Relaxed structures: Cu3TaTe4

In Cu3TaTe4, one Te atom in 16 was replaced by P, Se or Bi. All runs used one cell of 32 atoms, in which the atoms and the lattice relaxed.

P substituting for Te in Cu3TaTe4 (P-43m), 1 in 16, relaxed in r2SCAN:
{"group": "R3m", "cell": {"a": 16.754, "c": 10.319}, "sites": [["Cu", "9b", 0.0775, 0.155, 0.6747], ["Cu", "9b", 0.1663, 0.0832, 0.3327], ["Cu", "18c", 0.0826, 0.4149, 0.6671], ["P", "3a", 0, 0, 0.7266], ["Ta", "3a", 0, 0, 0.5004], ["Ta", "9b", 0.0012, 0.5006, 0.4999], ["Te", "9b", 0.0865, 0.173, 0.416], ["Te", "9b", 0.1625, 0.0813, 0.0807], ["Te", "9b", 0.1667, 0.3334, 0.0896], ["Te", "18c", 0.0887, 0.4164, 0.4149]]}

P substituting for Te in Cu3TaTe4 (P-43m), 1 in 16, relaxed in PBEsol:
{"group": "R3m", "cell": {"a": 16.461, "c": 10.13}, "sites": [["Cu", "9b", 0.078, 0.156, 0.6744], ["Cu", "9b", 0.1664, 0.0832, 0.333], ["Cu", "18c", 0.0826, 0.4149, 0.667], ["P", "3a", 0, 0, 0.731], ["Ta", "3a", 0, 0, 0.4998], ["Ta", "9b", 0.0012, 0.5006, 0.4998], ["Te", "9b", 0.0001, 0.5, 0.7612], ["Te", "9b", 0.0881, 0.1763, 0.415], ["Te", "9b", 0.1594, 0.0797, 0.0793], ["Te", "18c", 0.0902, 0.4147, 0.4132]]}

Se substituting for Te in Cu3TaTe4 (P-43m), 1 in 16, relaxed in r2SCAN:
{"group": "R3m", "cell": {"a": 16.783, "c": 10.33}, "sites": [["Cu", "9b", 0.0816, 0.1632, 0.6689], ["Cu", "9b", 0.1666, 0.0833, 0.3332], ["Cu", "18c", 0.083, 0.4156, 0.6669], ["Se", "3a", 0, 0, 0.7368], ["Ta", "3a", 0, 0, 0.501], ["Ta", "9b", 0.0009, 0.5005, 0.5005], ["Te", "9b", 0.0002, 0.5001, 0.7568], ["Te", "9b", 0.0859, 0.1717, 0.4159], ["Te", "9b", 0.1624, 0.0812, 0.0814], ["Te", "18c", 0.0873, 0.4151, 0.4151]]}

Se substituting for Te in Cu3TaTe4 (P-43m), 1 in 16, relaxed in PBEsol:
{"group": "R3m", "cell": {"a": 16.494, "c": 10.157}, "sites": [["Cu", "9b", 0.0815, 0.1631, 0.6689], ["Cu", "9b", 0.1667, 0.0833, 0.3332], ["Cu", "18c", 0.0829, 0.4155, 0.6669], ["Se", "3a", 0, 0, 0.7406], ["Ta", "3a", 0, 0, 0.5005], ["Ta", "9b", 0.0011, 0.5005, 0.5006], ["Te", "9b", 0.0003, 0.5001, 0.7613], ["Te", "9b", 0.0874, 0.1748, 0.4145], ["Te", "9b", 0.1596, 0.0798, 0.0802], ["Te", "18c", 0.0889, 0.4136, 0.4136]]}

Bi substituting for Te in Cu3TaTe4 (P-43m), 1 in 16, relaxed in r2SCAN:
{"group": "R3m", "cell": {"a": 16.854, "c": 10.343}, "sites": [["Bi", "3a", 0, 0, 0.7697], ["Cu", "9b", 0.0838, 0.1676, 0.6636], ["Cu", "9b", 0.1664, 0.0832, 0.3327], ["Cu", "18c", 0.0834, 0.4166, 0.6671], ["Ta", "3a", 0, 0, 0.5017], ["Ta", "9b", 0.1669, 0.3337, 0.8336], ["Te", "9b", 0.0855, 0.171, 0.4122], ["Te", "9b", 0.1621, 0.0811, 0.0811], ["Te", "9b", 0.1669, 0.3337, 0.0895], ["Te", "18c", 0.0859, 0.4152, 0.4147]]}

Bi substituting for Te in Cu3TaTe4 (P-43m), 1 in 16, relaxed in PBEsol:
{"group": "R3m", "cell": {"a": 16.543, "c": 10.165}, "sites": [["Bi", "3a", 0, 0, 0.7753], ["Cu", "9b", 0.0839, 0.1678, 0.6631], ["Cu", "9b", 0.1664, 0.0832, 0.3328], ["Cu", "18c", 0.0833, 0.4165, 0.6669], ["Ta", "3a", 0, 0, 0.5014], ["Ta", "9b", 0.1668, 0.3336, 0.834], ["Te", "9b", 0.0872, 0.1744, 0.4105], ["Te", "9b", 0.159, 0.0795, 0.0796], ["Te", "9b", 0.1668, 0.3336, 0.0944], ["Te", "18c", 0.0876, 0.4136, 0.4131]]}
